Computed properties of K3Fe2Cl7 (I4/mmm)

This crystal was modelled from K3Mn2Cl7 (I4/mmm) by replacing Mn by Fe.

How was it computed?
We optimised the atoms and lattice with plane-wave PBE in Quantum ESPRESSO, keeping the symmetry. We then ran LDA (VASP) on the result. For comparison we relaxed it with the machine-learned potential PET-OMat-S.

Computing times, on virtual CPUs of a shared server
Method | k-points | One run
PBE (Quantum ESPRESSO) | 6×6×6 | 3.2 min on 16 CPUs
HSE06 (VASP) | 3×3×3 | not given
PET-OMat-S | n/a | under 1 s on 1 CPU
One run is the wall time to compute the 12-atom cell from scratch, at fixed geometry with those k-points, plus any analysis of its bands, orbitals and charges, which differs between methods.

The density of states is a broadened average over interpolated bands, and can be 20% or more from the value at the Fermi level itself. The orbitals' densities at the program's own Fermi level add up to more than the PBE density of states. Two such values in three are over 10% too low, and some by half. PBE often misses the gap of magnetic compounds like this one. The spins were started parallel, and another order may lie lower.

Where are the atoms?
Tetragonal, I4/mmm (No. 139), with a = 4.953 Å, c = 25.331 Å
Cl 8g (0, 1/2, 0.0958), 4e (0, 0, 0.3055), 2b (0, 0, 1/2)
K 2a (0, 0, 0), 4e (0, 0, 0.1809)
Fe 4e (0, 0, 0.4019)

What is known of its stability?
At 0 K, PET-OMat-S finds it unstable, with imaginary vibration in a supercell of 48 atoms (down to 37i cm⁻¹).

What does the calculation predict?
Property | PBE | PET-OMat-S | LDA
Formation energy (eV/atom) | −1.354 | −1.477 | n/a
Spin moment per atom (μB) | 0.67 | n/a | 0.67
Volume per atom (Å³) | 25.89 | 26.02 | n/a
Bulk modulus (GPa) | n/a | 22 | n/a
Density of states within 0.4 eV of E_F (states/eV per atom) | 0.55 | n/a | 0.60

It has no band gap in PBE, and the states at the Fermi level are mainly Fe d. Local-orbital LDA in the program CP2K has no result, as it didn't converge within the allowed steps.